Relaxed structures: MnPdTe2

Sheets with different numbers of (0001) layers were taken from layered MnPdTe2, stacked as in the bulk. Each sheet stands free in vacuum, and its atoms and in-plane lattice relaxed.

A sheet of MnPdTe2 (R3m), 1 layer, spin-polarized, relaxed in r2SCAN+rVV10:
4
Lattice="4.0896 0 0 -2.0448 3.5417 0 0 0 16.9371" pbc="T T F"
Te 2.045 1.181 6.482
Mn 0 0 7.761
Pd 2.045 1.181 9.223
Te 0 0 10.46

A sheet of MnPdTe2 (R3m), 1 layer, spin-polarized, relaxed in rVV10:
4
Lattice="4.1774 0 0 -2.0887 3.6177 0 0 0 16.9371" pbc="T T F"
Te 2.089 1.206 6.515
Mn 0 0 7.763
Pd 2.089 1.206 9.223
Te 0 0 10.425

A sheet of MnPdTe2 (R3m), 2 layers, spin-polarized, relaxed in r2SCAN+rVV10:
8
Lattice="4.1018 0 0 -2.0509 3.5523 0 0 0 23.8957" pbc="T T F"
Te 2.051 1.184 6.493
Mn 0 0 7.755
Pd 2.051 1.184 9.222
Te 0 0 10.455
Te 0 2.368 13.446
Mn 2.051 1.184 14.725
Pd 0 2.368 16.188
Te 2.051 1.184 17.402

A sheet of MnPdTe2 (R3m), 2 layers, spin-polarized, relaxed in rVV10:
8
Lattice="4.1594 0 0 -2.0797 3.6021 0 0 0 23.8957" pbc="T T F"
Te 2.08 1.201 6.491
Mn 0 0 7.755
Pd 2.08 1.201 9.21
Te 0 0 10.447
Te 0 2.401 13.455
Mn 2.08 1.201 14.738
Pd 0 2.401 16.186
Te 2.08 1.201 17.404

A sheet of MnPdTe2 (R3m), 3 layers, spin-polarized, relaxed in r2SCAN+rVV10:
12
Lattice="4.1125 0 0 -2.0562 3.5615 0 0 0 30.8542" pbc="T T F"
Te 2.056 1.187 6.506
Mn 0 0 7.758
Pd 2.056 1.187 9.226
Te 0 0 10.446
Te 0 2.374 13.456
Mn 2.056 1.187 14.717
Pd 0 2.374 16.185
Te 2.056 1.187 17.397
Te 0 0 20.415
Mn 0 2.374 21.681
Pd 0 0 23.146
Te 0 2.374 24.348

A sheet of MnPdTe2 (R3m), 3 layers, spin-polarized, relaxed in rVV10:
12
Lattice="4.1642 0 0 -2.0821 3.6063 0 0 0 30.8542" pbc="T T F"
Te 2.082 1.202 6.491
Mn 0 0 7.749
Pd 2.082 1.202 9.207
Te 0 0 10.437
Te 0 2.404 13.451
Mn 2.082 1.202 14.726
Pd 0 2.404 16.179
Te 2.082 1.202 17.406
Te 0 0 20.423
Mn 0 2.404 21.699
Pd 0 0 23.151
Te 0 2.404 24.361
